Relaxed structures from a DFT study of Na on Ge's site in Ge (Fd-3m)

They can include metastable forms and reference structures, such as a clean host or a free molecule. Learned potentials proposed many of the starting structures, and made any amorphous part.

A periodic cell (Ge53Na, charge -3), relaxed in r2SCAN with forces of up to 0.13 eV/Å left:
54
Lattice="8.5147 -8.5147 0 8.5147 0 8.5147 0 -8.5147 8.5147" pbc="T T T"
Na 9.822 -8.574 1.448
Ge 8.004 -6.524 1.904
Ge 4.983 -3.575 2.05
Ge 2.977 -1.544 2.987
Ge 6.408 -7.666 3.466
Ge 9.154 -10.651 3.585
Ge 3.525 -4.925 3.555
Ge 7.739 -9.154 4.907
Ge 4.915 -6.39 4.942
Ge 10.571 -6.292 4.907
Ge 7.782 -3.488 4.925
Ge 2.041 -3.593 5.028
Ge 4.965 -0.622 4.985
Ge 6.361 -10.603 6.347
Ge 6.332 -4.913 6.344
Ge 12.048 -10.63 6.376
Ge 9.201 -7.768 6.353
Ge 3.437 -7.701 6.406
Ge 9.21 -13.551 6.461
Ge 4.91 -9.174 7.722
Ge 10.593 -3.494 7.71
Ge 7.763 -12.058 7.763
Ge 10.626 -9.192 7.782
Ge 7.764 -6.341 7.763
Ge 13.494 -6.335 7.755
Ge 4.94 -3.521 7.829
Ge 8.028 -0.415 7.89
Ge 1.787 -6.639 7.986
Ge 11.932 -13.526 9.072
Ge 3.548 -10.655 9.14
Ge 14.959 -10.512 9.064
Ge 6.452 -13.54 9.246
Ge 9.196 -10.631 9.196
Ge 6.339 -7.78 9.194
Ge 12.069 -7.76 9.194
Ge 9.207 -4.918 9.192
Ge 10.628 -12.074 10.592
Ge 7.773 -9.201 10.612
Ge 13.531 -9.178 10.585
Ge 4.891 -6.327 10.567
Ge 10.63 -6.349 10.614
Ge 7.758 -3.468 10.568
Ge 9.108 -13.454 11.988
Ge 14.873 -13.447 11.995
Ge 6.327 -10.609 12.049
Ge 12.045 -10.589 11.968
Ge 9.2 -7.774 12.048
Ge 12.031 -16.227 12.068
Ge 13.449 -12.015 13.408
Ge 10.644 -9.205 13.449
Ge 7.76 -6.338 13.448
Ge 14.937 -16.312 14.933
Ge 12.035 -13.446 14.854
Ge 9.135 -10.551 14.879

A periodic cell (Ge53Na, charge -1), relaxed in r2SCAN with forces of up to 0.14 eV/Å left:
54
Lattice="8.5147 -8.5147 0 8.5147 0 8.5147 0 -8.5147 8.5147" pbc="T T T"
Na 9.346 -8.27 1.917
Ge 7.664 -6.158 1.96
Ge 4.759 -3.336 2.295
Ge 2.857 -1.432 2.598
Ge 6.398 -7.711 3.443
Ge 9.26 -10.805 3.597
Ge 3.499 -4.999 3.616
Ge 7.844 -9.175 4.836
Ge 10.605 -6.402 4.836
Ge 4.957 -6.414 4.983
Ge 7.815 -3.524 4.973
Ge 2.074 -3.681 5.138
Ge 5.069 -0.638 5.112
Ge 6.406 -10.604 6.248
Ge 9.236 -7.798 6.334
Ge 12.086 -10.661 6.392
Ge 3.436 -7.729 6.414
Ge 6.364 -4.94 6.369
Ge 9.182 -13.614 6.546
Ge 10.573 -3.581 7.638
Ge 7.756 -12.01 7.749
Ge 5.004 -9.152 7.655
Ge 7.802 -6.379 7.748
Ge 10.648 -9.212 7.768
Ge 13.451 -6.313 7.756
Ge 4.959 -3.551 7.851
Ge 8.106 -0.425 7.964
Ge 1.777 -6.735 8.071
Ge 3.498 -10.599 8.904
Ge 11.945 -13.58 9.063
Ge 15.004 -10.539 9.055
Ge 6.204 -13.27 9.197
Ge 9.212 -10.629 9.191
Ge 6.384 -7.801 9.19
Ge 12.07 -7.775 9.188
Ge 9.232 -4.96 9.182
Ge 13.538 -9.207 10.548
Ge 4.933 -6.361 10.548
Ge 7.795 -3.514 10.549
Ge 10.662 -12.073 10.555
Ge 7.808 -9.204 10.621
Ge 10.639 -6.377 10.618
Ge 12.07 -10.607 11.946
Ge 14.905 -13.478 11.98
Ge 9.18 -13.441 11.979
Ge 12.196 -16.343 12.081
Ge 6.415 -10.571 12.123
Ge 9.22 -7.786 12.064
Ge 13.475 -12.036 13.361
Ge 10.675 -9.222 13.432
Ge 7.784 -6.347 13.462
Ge 12.044 -13.49 14.758
Ge 9.172 -10.543 14.874
Ge 15.013 -16.267 15.02

A periodic cell (Ge53Na, charge -2, net moment 1 μB), relaxed in r2SCAN with forces of up to 0.14 eV/Å left:
54
Lattice="8.5147 -8.5147 0 8.5147 0 8.5147 0 -8.5147 8.5147" pbc="T T T"
Na 9.694 -8.411 1.645
Ge 7.835 -6.359 1.953
Ge 4.905 -3.488 2.115
Ge 2.951 -1.52 2.917
Ge 6.389 -7.715 3.464
Ge 9.174 -10.707 3.597
Ge 3.517 -4.954 3.56
Ge 7.765 -9.17 4.898
Ge 10.589 -6.326 4.902
Ge 7.794 -3.499 4.947
Ge 4.929 -6.39 4.956
Ge 5.019 -0.628 5.035
Ge 2.05 -3.627 5.053
Ge 6.365 -10.607 6.324
Ge 9.207 -7.778 6.347
Ge 12.061 -10.644 6.362
Ge 3.447 -7.725 6.401
Ge 6.351 -4.928 6.351
Ge 9.209 -13.576 6.482
Ge 7.77 -12.042 7.748
Ge 4.933 -9.172 7.717
Ge 13.478 -6.338 7.747
Ge 10.592 -3.516 7.704
Ge 10.634 -9.204 7.764
Ge 7.777 -6.357 7.765
Ge 4.944 -3.529 7.82
Ge 8.061 -0.426 7.938
Ge 1.801 -6.665 8.005
Ge 11.952 -13.548 9.062
Ge 3.498 -10.603 9.091
Ge 14.975 -10.537 9.058
Ge 6.353 -13.435 9.199
Ge 9.206 -10.631 9.187
Ge 6.354 -7.789 9.196
Ge 12.067 -7.774 9.182
Ge 9.217 -4.936 9.19
Ge 10.651 -12.071 10.565
Ge 7.79 -9.204 10.611
Ge 13.524 -9.204 10.562
Ge 10.634 -6.368 10.609
Ge 4.912 -6.337 10.567
Ge 7.771 -3.491 10.564
Ge 14.891 -13.462 11.996
Ge 9.166 -13.442 11.99
Ge 12.055 -10.604 11.963
Ge 9.209 -7.782 12.05
Ge 12.105 -16.253 12.096
Ge 6.363 -10.598 12.067
Ge 13.462 -12.025 13.394
Ge 10.654 -9.214 13.441
Ge 7.774 -6.349 13.456
Ge 12.04 -13.449 14.83
Ge 9.162 -10.553 14.882
Ge 14.979 -16.305 14.971

A periodic cell (Ge53Na, charge -1), relaxed in r2SCAN with forces of up to 0.13 eV/Å left:
54
Lattice="8.5147 -8.5147 0 8.5147 0 8.5147 0 -8.5147 8.5147" pbc="T T T"
Na 8.865 -7.511 1.91
Ge 2.288 -0.888 1.982
Ge 5.139 -3.751 2.296
Ge 7.036 -5.647 2.635
Ge 9.259 -10.66 3.462
Ge 6.216 -7.783 3.584
Ge 3.488 -5.027 3.619
Ge 7.819 -9.201 4.847
Ge 10.596 -6.431 4.85
Ge 2.08 -3.569 4.987
Ge 4.959 -0.697 4.983
Ge 4.821 -6.46 5.124
Ge 7.839 -3.438 5.13
Ge 6.39 -10.632 6.261
Ge 9.197 -7.807 6.341
Ge 9.265 -13.592 6.404
Ge 12.06 -10.671 6.375
Ge 6.336 -4.956 6.396
Ge 3.399 -7.853 6.531
Ge 7.851 -12.03 7.663
Ge 13.428 -6.455 7.657
Ge 4.977 -9.288 7.762
Ge 10.626 -9.231 7.757
Ge 7.783 -6.395 7.774
Ge 10.674 -3.589 7.759
Ge 4.938 -3.562 7.853
Ge 1.787 -6.71 8.034
Ge 8.074 -0.397 8.023
Ge 6.414 -13.53 8.923
Ge 11.938 -13.592 9.072
Ge 14.972 -10.551 9.066
Ge 3.702 -10.831 9.203
Ge 9.202 -10.648 9.197
Ge 6.363 -7.83 9.197
Ge 12.044 -7.802 9.193
Ge 9.217 -4.973 9.195
Ge 10.64 -12.096 10.56
Ge 7.792 -9.23 10.628
Ge 13.485 -9.245 10.558
Ge 4.914 -6.383 10.561
Ge 10.621 -6.399 10.626
Ge 7.775 -3.516 10.556
Ge 12.056 -16.383 11.979
Ge 14.893 -13.496 11.958
Ge 12.036 -10.642 11.996
Ge 9.177 -13.339 12.108
Ge 6.419 -10.618 12.131
Ge 9.212 -7.819 12.07
Ge 13.475 -12.08 13.374
Ge 7.77 -6.373 13.443
Ge 10.642 -9.256 13.476
Ge 12.027 -13.509 14.774
Ge 14.974 -16.385 14.903
Ge 9.235 -10.525 15.048

A periodic cell (Ge53Na, charge -1), relaxed in r2SCAN with forces of up to 0.11 eV/Å left:
54
Lattice="8.5147 -8.5147 0 8.5147 0 8.5147 0 -8.5147 8.5147" pbc="T T T"
Na 8.479 -8.596 0.278
Ge 7.925 -6.42 2.073
Ge 2.127 -0.615 2.109
Ge 4.999 -3.517 2.164
Ge 9.279 -10.607 3.53
Ge 6.428 -7.738 3.519
Ge 3.563 -4.953 3.559
Ge 7.83 -9.193 4.936
Ge 4.957 -6.398 4.985
Ge 10.679 -6.352 4.965
Ge 2.124 -3.562 4.99
Ge 7.852 -3.571 4.979
Ge 4.97 -0.673 5
Ge 12.07 -10.657 6.402
Ge 6.425 -10.604 6.374
Ge 9.248 -7.781 6.377
Ge 6.372 -4.96 6.396
Ge 9.309 -13.521 6.459
Ge 3.507 -7.716 6.457
Ge 6.979 -1.537 6.963
Ge 7.842 -12.049 7.781
Ge 4.981 -9.184 7.778
Ge 10.651 -9.215 7.803
Ge 7.811 -6.38 7.801
Ge 13.5 -6.328 7.841
Ge 10.697 -3.534 7.835
Ge 4.877 -3.64 7.87
Ge 1.874 -6.641 8.047
Ge 11.941 -13.602 9.176
Ge 6.448 -13.452 9.233
Ge 14.835 -10.707 9.245
Ge 3.577 -10.585 9.224
Ge 9.244 -10.64 9.241
Ge 6.388 -7.787 9.242
Ge 12.074 -7.79 9.228
Ge 9.236 -4.957 9.225
Ge 10.676 -12.077 10.637
Ge 7.82 -9.211 10.649
Ge 4.952 -6.354 10.638
Ge 13.502 -9.204 10.654
Ge 10.649 -6.379 10.656
Ge 7.823 -3.531 10.652
Ge 12.055 -16.301 12.049
Ge 9.245 -13.509 12.031
Ge 14.917 -13.467 12.056
Ge 6.414 -10.623 12.098
Ge 12.077 -10.626 12.053
Ge 9.232 -7.797 12.092
Ge 13.515 -12.028 13.475
Ge 10.695 -9.196 13.501
Ge 7.835 -6.334 13.502
Ge 14.895 -16.229 14.904
Ge 12.103 -13.444 14.909
Ge 9.309 -10.665 14.886

A periodic cell (Ge53Na, charge -2, net moment 1 μB), relaxed in r2SCAN with forces of up to 0.13 eV/Å left:
54
Lattice="8.5147 -8.5147 0 8.5147 0 8.5147 0 -8.5147 8.5147" pbc="T T T"
Na 8.038 -8.974 1.913
Ge 7.944 -6.257 1.977
Ge 2.256 -0.565 1.972
Ge 4.971 -3.542 2.169
Ge 9.405 -10.625 3.538
Ge 6.388 -7.61 3.538
Ge 3.545 -4.964 3.598
Ge 7.868 -9.145 4.899
Ge 10.689 -6.338 4.904
Ge 7.81 -3.534 4.982
Ge 4.982 -0.695 4.981
Ge 4.867 -6.423 5.082
Ge 2.09 -3.632 5.075
Ge 6.441 -10.582 6.291
Ge 12.078 -10.656 6.387
Ge 9.276 -7.746 6.356
Ge 6.36 -4.948 6.39
Ge 9.317 -13.668 6.619
Ge 3.347 -7.719 6.615
Ge 7.838 -12.016 7.746
Ge 5.002 -9.193 7.747
Ge 7.981 -0.534 7.715
Ge 10.671 -9.192 7.782
Ge 7.828 -6.354 7.784
Ge 13.54 -6.331 7.756
Ge 10.692 -3.492 7.756
Ge 4.863 -3.642 7.862
Ge 9.836 -15.716 8.601
Ge 11.79 -13.745 9.01
Ge 14.917 -10.617 9.007
Ge 6.405 -13.388 9.202
Ge 3.633 -10.628 9.204
Ge 9.242 -10.612 9.212
Ge 6.405 -7.783 9.211
Ge 12.105 -7.748 9.178
Ge 9.273 -4.92 9.182
Ge 10.708 -12.063 10.556
Ge 7.826 -9.195 10.642
Ge 13.553 -9.164 10.575
Ge 10.671 -6.354 10.619
Ge 4.962 -6.311 10.56
Ge 7.858 -3.464 10.574
Ge 12.144 -16.289 12.032
Ge 9.251 -13.397 12.034
Ge 14.947 -13.425 11.967
Ge 12.113 -10.598 11.966
Ge 6.406 -10.619 12.07
Ge 9.252 -7.773 12.057
Ge 13.528 -12.012 13.399
Ge 10.733 -9.176 13.449
Ge 7.859 -6.285 13.453
Ge 14.951 -16.273 14.828
Ge 12.113 -13.428 14.846
Ge 9.264 -10.599 14.829

A periodic cell (Ge53Na, charge -2, net moment 1 μB), relaxed in r2SCAN with forces of up to 0.16 eV/Å left:
54
Lattice="8.5147 -8.5147 0 8.5147 0 8.5147 0 -8.5147 8.5147" pbc="T T T"
Na 9.753 -8.428 1.582
Ge 7.848 -6.386 1.952
Ge 4.919 -3.506 2.106
Ge 2.955 -1.527 2.928
Ge 6.387 -7.721 3.465
Ge 9.168 -10.696 3.585
Ge 3.518 -4.955 3.555
Ge 7.761 -9.172 4.898
Ge 10.591 -6.329 4.903
Ge 7.793 -3.506 4.947
Ge 4.927 -6.392 4.954
Ge 2.049 -3.619 5.038
Ge 5.017 -0.63 5.027
Ge 6.364 -10.608 6.325
Ge 9.204 -7.78 6.346
Ge 12.058 -10.642 6.357
Ge 3.448 -7.728 6.398
Ge 6.349 -4.934 6.352
Ge 9.216 -13.568 6.472
Ge 7.77 -12.046 7.745
Ge 4.931 -9.175 7.719
Ge 13.476 -6.343 7.747
Ge 10.594 -3.517 7.708
Ge 10.629 -9.205 7.763
Ge 7.776 -6.359 7.768
Ge 4.941 -3.528 7.813
Ge 8.043 -0.433 7.943
Ge 1.815 -6.645 7.995
Ge 11.955 -13.542 9.062
Ge 3.506 -10.612 9.098
Ge 14.966 -10.543 9.059
Ge 6.366 -13.453 9.195
Ge 9.201 -10.633 9.186
Ge 6.351 -7.79 9.198
Ge 12.063 -7.778 9.181
Ge 9.215 -4.935 9.192
Ge 10.647 -12.072 10.565
Ge 7.787 -9.206 10.613
Ge 13.519 -9.206 10.563
Ge 10.633 -6.369 10.608
Ge 4.91 -6.335 10.567
Ge 7.764 -3.493 10.566
Ge 9.168 -13.45 11.987
Ge 14.888 -13.463 12.001
Ge 12.051 -10.605 11.964
Ge 9.207 -7.782 12.049
Ge 12.1 -16.253 12.091
Ge 6.363 -10.607 12.063
Ge 13.457 -12.026 13.397
Ge 10.649 -9.214 13.442
Ge 7.774 -6.35 13.458
Ge 12.039 -13.453 14.833
Ge 9.161 -10.556 14.884
Ge 14.975 -16.31 14.969

A periodic cell (Ge53Na, charge -3), relaxed in r2SCAN with forces of up to 0.14 eV/Å left:
54
Lattice="8.5147 -8.5147 0 8.5147 0 8.5147 0 -8.5147 8.5147" pbc="T T T"
Ge 1.965 -0.517 1.912
Ge 4.935 -3.519 2.052
Ge 6.962 -5.533 2.997
Ge 9.355 -10.634 3.471
Ge 6.399 -7.878 3.567
Ge 3.588 -4.988 3.55
Ge 7.878 -9.294 4.908
Ge 10.727 -6.448 4.915
Ge 2.13 -3.597 4.944
Ge 5.023 -0.714 4.941
Ge 4.94 -6.468 5.006
Ge 7.888 -3.52 5.015
Ge 6.424 -10.664 6.346
Ge 9.321 -13.579 6.401
Ge 12.112 -10.691 6.351
Ge 3.499 -7.814 6.438
Ge 9.255 -7.828 6.357
Ge 6.394 -4.978 6.38
Ge 7.854 -12.111 7.725
Ge 13.531 -6.43 7.72
Ge 4.967 -9.265 7.763
Ge 10.682 -9.262 7.77
Ge 7.827 -6.406 7.786
Ge 4.991 -3.569 7.832
Ge 10.686 -3.535 7.771
Ge 1.906 -6.701 7.949
Ge 8.114 -0.461 7.945
Ge 12.017 -13.603 9.078
Ge 6.375 -13.473 9.147
Ge 15.03 -10.586 9.07
Ge 9.246 -10.687 9.202
Ge 3.48 -10.569 9.25
Ge 6.39 -7.836 9.203
Ge 12.108 -7.82 9.198
Ge 9.258 -4.966 9.202
Na 8.537 -15.609 9.952
Ge 10.699 -12.133 10.578
Ge 7.821 -9.258 10.622
Ge 13.561 -9.269 10.569
Ge 4.944 -6.408 10.599
Ge 10.674 -6.402 10.62
Ge 7.838 -3.508 10.592
Ge 12.073 -16.435 11.998
Ge 14.944 -13.508 11.977
Ge 12.099 -10.665 12.001
Ge 9.309 -13.483 12.097
Ge 6.409 -10.693 12.064
Ge 9.25 -7.831 12.055
Ge 13.524 -12.096 13.415
Ge 10.688 -9.27 13.454
Ge 7.818 -6.389 13.458
Ge 14.997 -16.407 14.905
Ge 12.092 -13.503 14.866
Ge 9.23 -10.582 14.967

A periodic cell (Ge53Na, charge -3), relaxed in r2SCAN with forces of up to 0.16 eV/Å left:
54
Lattice="8.5147 -8.5147 0 8.5147 0 8.5147 0 -8.5147 8.5147" pbc="T T T"
Na 8.045 -8.992 1.906
Ge 7.961 -6.276 1.954
Ge 2.247 -0.561 1.954
Ge 4.969 -3.553 2.166
Ge 9.416 -10.632 3.541
Ge 6.4 -7.614 3.537
Ge 3.544 -4.972 3.612
Ge 7.869 -9.16 4.888
Ge 10.686 -6.341 4.897
Ge 7.819 -3.535 4.98
Ge 4.982 -0.691 4.98
Ge 4.863 -6.447 5.077
Ge 2.074 -3.648 5.079
Ge 6.44 -10.587 6.302
Ge 12.073 -10.662 6.384
Ge 9.273 -7.754 6.354
Ge 6.359 -4.957 6.383
Ge 9.323 -13.681 6.668
Ge 3.341 -7.715 6.655
Ge 7.833 -12.021 7.725
Ge 5 -9.201 7.725
Ge 7.978 -0.54 7.709
Ge 10.668 -9.197 7.781
Ge 7.826 -6.361 7.779
Ge 13.546 -6.327 7.757
Ge 4.86 -3.65 7.847
Ge 10.701 -3.488 7.758
Ge 9.826 -15.73 8.616
Ge 11.781 -13.75 9.012
Ge 14.912 -10.629 9.011
Ge 6.413 -13.39 9.222
Ge 3.642 -10.627 9.225
Ge 9.23 -10.616 9.213
Ge 6.401 -7.794 9.211
Ge 12.109 -7.752 9.178
Ge 9.273 -4.922 9.179
Ge 10.699 -12.07 10.544
Ge 4.951 -6.322 10.546
Ge 7.832 -9.188 10.646
Ge 13.554 -9.172 10.572
Ge 10.673 -6.355 10.614
Ge 7.856 -3.474 10.572
Ge 12.138 -16.299 12.034
Ge 9.244 -13.405 12.034
Ge 14.942 -13.444 11.966
Ge 12.099 -10.604 11.964
Ge 6.407 -10.621 12.075
Ge 9.259 -7.766 12.072
Ge 13.53 -12.014 13.384
Ge 10.749 -9.17 13.45
Ge 7.867 -6.272 13.457
Ge 14.957 -16.27 14.831
Ge 12.115 -13.429 14.846
Ge 9.271 -10.594 14.832

A periodic cell (Ge127Na, charge -3), relaxed in r2SCAN:
128
Lattice="11.353 -11.353 0 11.353 0 11.353 0 -11.353 11.353" pbc="T T T"
Na 12.679 -11.363 1.433
Ge 10.826 -9.38 1.961
Ge 7.852 -6.44 2.123
Ge 4.999 -3.589 2.069
Ge 2.97 -1.549 2.975
Ge 9.255 -10.541 3.5
Ge 11.998 -13.508 3.59
Ge 6.383 -7.801 3.563
Ge 3.541 -4.945 3.555
Ge 10.595 -12.021 4.943
Ge 13.432 -9.168 4.946
Ge 7.793 -9.235 4.968
Ge 4.948 -6.384 4.965
Ge 10.64 -6.372 4.969
Ge 2.067 -3.593 5.015
Ge 7.788 -3.534 4.957
Ge 4.988 -0.652 5.003
Ge 9.232 -13.478 6.381
Ge 14.897 -13.486 6.377
Ge 6.384 -10.642 6.397
Ge 12.061 -10.643 6.375
Ge 3.55 -7.813 6.405
Ge 9.211 -7.8 6.386
Ge 6.379 -4.968 6.392
Ge 12.063 -16.382 6.454
Ge 10.638 -14.913 7.806
Ge 7.804 -12.075 7.802
Ge 13.481 -12.066 7.8
Ge 4.949 -9.255 7.818
Ge 10.64 -9.226 7.795
Ge 16.33 -9.223 7.803
Ge 7.798 -6.391 7.815
Ge 13.489 -6.39 7.8
Ge 4.958 -3.547 7.81
Ge 10.653 -3.546 7.803
Ge 2.11 -6.45 7.864
Ge 7.851 -0.702 7.852
Ge 9.225 -16.328 9.232
Ge 14.901 -16.338 9.233
Ge 6.378 -13.48 9.227
Ge 12.059 -13.486 9.227
Ge 17.749 -13.492 9.232
Ge 9.214 -10.639 9.226
Ge 14.903 -10.646 9.225
Ge 6.36 -7.804 9.229
Ge 12.055 -7.802 9.224
Ge 9.214 -4.955 9.227
Ge 12.088 -19.236 9.3
Ge 3.472 -10.571 9.266
Ge 10.634 -17.771 10.641
Ge 7.8 -14.912 10.636
Ge 13.475 -14.913 10.644
Ge 10.635 -12.063 10.639
Ge 16.331 -12.06 10.643
Ge 4.939 -12.037 10.594
Ge 7.784 -9.227 10.644
Ge 13.481 -9.221 10.637
Ge 19.191 -9.22 10.64
Ge 10.64 -6.376 10.642
Ge 16.329 -6.389 10.632
Ge 13.446 -3.53 10.587
Ge 4.941 -6.407 10.674
Ge 7.817 -3.535 10.672
Ge 1.878 -9.45 10.821
Ge 10.847 -0.494 10.766
Ge 14.807 -19.224 11.97
Ge 3.565 -13.514 11.996
Ge 20.64 -13.399 11.962
Ge 9.296 -19.232 12.115
Ge 6.441 -16.385 12.067
Ge 12.058 -16.344 12.067
Ge 17.737 -16.327 12.052
Ge 9.216 -13.487 12.065
Ge 14.906 -13.488 12.059
Ge 6.361 -10.653 12.064
Ge 12.061 -10.645 12.065
Ge 17.762 -10.641 12.065
Ge 9.215 -7.804 12.06
Ge 14.905 -7.804 12.064
Ge 12.068 -4.954 12.06
Ge 4.929 -9.196 13.441
Ge 10.615 -3.517 13.437
Ge 13.475 -17.784 13.474
Ge 10.639 -14.911 13.476
Ge 16.33 -14.905 13.479
Ge 7.792 -12.069 13.481
Ge 13.484 -12.07 13.48
Ge 19.215 -12.05 13.467
Ge 10.637 -9.222 13.479
Ge 16.329 -9.226 13.478
Ge 7.8 -6.384 13.487
Ge 13.488 -6.381 13.479
Ge 14.902 -21.928 14.933
Ge 11.962 -19.17 14.863
Ge 17.724 -19.17 14.888
Ge 9.211 -16.318 14.912
Ge 14.887 -16.333 14.879
Ge 20.587 -16.308 14.887
Ge 6.35 -13.477 14.903
Ge 12.053 -13.485 14.905
Ge 17.762 -13.462 14.874
Ge 9.217 -10.648 14.903
Ge 14.902 -10.641 14.904
Ge 12.065 -7.803 14.904
Ge 16.314 -17.741 16.307
Ge 13.483 -14.911 16.312
Ge 19.16 -14.895 16.306
Ge 10.64 -12.06 16.327
Ge 16.332 -12.067 16.31
Ge 7.795 -9.226 16.318
Ge 13.477 -9.228 16.328
Ge 10.641 -6.38 16.317
Ge 14.895 -19.166 17.734
Ge 20.579 -19.163 17.731
Ge 12.057 -16.324 17.746
Ge 17.74 -16.321 17.73
Ge 9.218 -13.49 17.748
Ge 14.896 -13.476 17.73
Ge 17.786 -22.006 17.798
Ge 12.063 -10.649 17.762
Ge 19.158 -17.741 19.148
Ge 16.317 -14.902 19.145
Ge 13.491 -12.074 19.176
Ge 10.635 -9.218 19.171
Ge 20.636 -22.03 20.633
Ge 17.746 -19.166 20.582
Ge 14.894 -16.318 20.577
Ge 11.983 -13.432 20.592

A periodic cell (Ge127Na, charge -1), relaxed in r2SCAN:
128
Lattice="11.353 -11.353 0 11.353 0 11.353 0 -11.353 11.353" pbc="T T T"
Na 12.363 -11.078 1.626
Ge 10.513 -9.082 2.138
Ge 7.782 -6.371 2.142
Ge 4.905 -3.492 2.132
Ge 2.839 -1.418 2.758
Ge 9.198 -10.605 3.523
Ge 12.024 -13.557 3.597
Ge 6.378 -7.813 3.553
Ge 3.522 -4.961 3.561
Ge 10.626 -12.027 4.945
Ge 13.447 -9.207 4.949
Ge 7.78 -9.225 4.996
Ge 4.955 -6.384 4.964
Ge 10.635 -6.364 4.997
Ge 2.076 -3.617 5.044
Ge 7.792 -3.539 4.96
Ge 5.025 -0.657 5.041
Ge 9.222 -13.469 6.369
Ge 14.893 -13.479 6.37
Ge 6.363 -10.639 6.411
Ge 12.054 -10.636 6.386
Ge 3.538 -7.801 6.393
Ge 9.213 -7.799 6.395
Ge 6.373 -4.96 6.386
Ge 12.044 -16.379 6.469
Ge 10.627 -14.89 7.804
Ge 7.805 -12.058 7.799
Ge 13.476 -12.06 7.799
Ge 4.931 -9.227 7.822
Ge 10.635 -9.219 7.81
Ge 16.309 -9.207 7.809
Ge 7.785 -6.377 7.815
Ge 13.474 -6.391 7.797
Ge 4.947 -3.537 7.805
Ge 10.63 -3.525 7.815
Ge 2.11 -6.442 7.864
Ge 7.841 -0.702 7.853
Ge 9.213 -16.309 9.221
Ge 14.897 -16.329 9.229
Ge 6.385 -13.474 9.218
Ge 12.055 -13.476 9.226
Ge 17.739 -13.488 9.228
Ge 9.214 -10.638 9.232
Ge 14.893 -10.64 9.224
Ge 6.36 -7.799 9.23
Ge 12.055 -7.799 9.232
Ge 9.206 -4.952 9.23
Ge 12.103 -19.243 9.304
Ge 3.469 -10.567 9.272
Ge 10.655 -17.732 10.61
Ge 7.79 -14.902 10.645
Ge 13.473 -14.901 10.64
Ge 10.637 -12.056 10.645
Ge 16.318 -12.057 10.638
Ge 4.971 -12.007 10.584
Ge 7.787 -9.218 10.644
Ge 13.474 -9.223 10.645
Ge 19.147 -9.235 10.607
Ge 10.63 -6.376 10.643
Ge 16.315 -6.371 10.646
Ge 13.419 -3.557 10.579
Ge 4.942 -6.392 10.669
Ge 7.794 -3.539 10.668
Ge 10.816 -0.511 10.806
Ge 1.901 -9.439 10.851
Ge 3.51 -13.453 11.906
Ge 14.821 -19.214 11.969
Ge 9.174 -19.109 12
Ge 20.618 -13.415 11.963
Ge 6.365 -16.303 12.081
Ge 12.05 -16.319 12.066
Ge 17.724 -16.319 12.059
Ge 9.212 -13.478 12.063
Ge 14.896 -13.478 12.06
Ge 6.374 -10.638 12.073
Ge 12.056 -10.64 12.074
Ge 17.738 -10.634 12.063
Ge 9.208 -7.797 12.067
Ge 14.892 -7.795 12.063
Ge 12.052 -4.961 12.069
Ge 4.944 -9.183 13.443
Ge 10.601 -3.526 13.439
Ge 13.491 -17.748 13.452
Ge 10.634 -14.893 13.479
Ge 16.314 -14.894 13.483
Ge 7.8 -12.058 13.484
Ge 13.478 -12.063 13.485
Ge 19.168 -12.071 13.451
Ge 10.632 -9.216 13.483
Ge 16.306 -9.222 13.476
Ge 7.791 -6.375 13.488
Ge 13.471 -6.384 13.482
Ge 14.969 -21.959 14.946
Ge 17.728 -19.16 14.901
Ge 12.033 -19.128 14.884
Ge 9.222 -16.319 14.906
Ge 14.884 -16.318 14.893
Ge 20.577 -16.31 14.899
Ge 6.369 -13.457 14.913
Ge 12.052 -13.477 14.91
Ge 17.738 -13.464 14.893
Ge 9.214 -10.636 14.91
Ge 14.892 -10.637 14.91
Ge 12.052 -7.8 14.909
Ge 16.31 -17.73 16.31
Ge 13.476 -14.895 16.324
Ge 19.148 -14.892 16.308
Ge 10.635 -12.054 16.327
Ge 16.313 -12.058 16.324
Ge 7.796 -9.218 16.33
Ge 13.467 -9.222 16.327
Ge 10.635 -6.379 16.328
Ge 14.888 -19.159 17.723
Ge 20.578 -19.16 17.746
Ge 17.733 -16.314 17.737
Ge 9.21 -13.479 17.741
Ge 17.786 -21.979 17.818
Ge 12.057 -16.304 17.76
Ge 14.887 -13.469 17.751
Ge 12.055 -10.642 17.761
Ge 19.153 -17.733 19.15
Ge 16.311 -14.895 19.154
Ge 13.476 -12.057 19.189
Ge 10.634 -9.219 19.184
Ge 20.638 -22.041 20.635
Ge 17.726 -19.142 20.576
Ge 14.887 -16.324 20.567
Ge 11.983 -13.419 20.606
